Relaxed structures: Hf3PtSe8

The Hf and Pt atoms of Hf3PtSe8 were arranged in different patterns on the sites that they share. All patterns used one cell of 24 atoms with 8 of these sites, and the atoms and the lattice relaxed.

Hf3PtSe8 (P-1), C2/m order, relaxed in rev-vdW-DF2 (VASP):
{"group": "P-1", "cell": {"a": 3.745, "b": 7.218, "c": 11.36, "alpha": 81.2, "beta": 80.54, "gamma": 75.01}, "sites": [["Hf", "1h", 0.5, 0.5, 0.5], ["Hf", "2i", 0.0131, 0.2188, 0.7536], ["Pt", "1d", 0.5, 0, 0], ["Se", "2i", 0.1182, 0.7485, 0.0144], ["Se", "2i", 0.131, 0.2243, 0.5129], ["Se", "2i", 0.3602, 0.0552, 0.2258], ["Se", "2i", 0.3837, 0.4959, 0.7373]]}
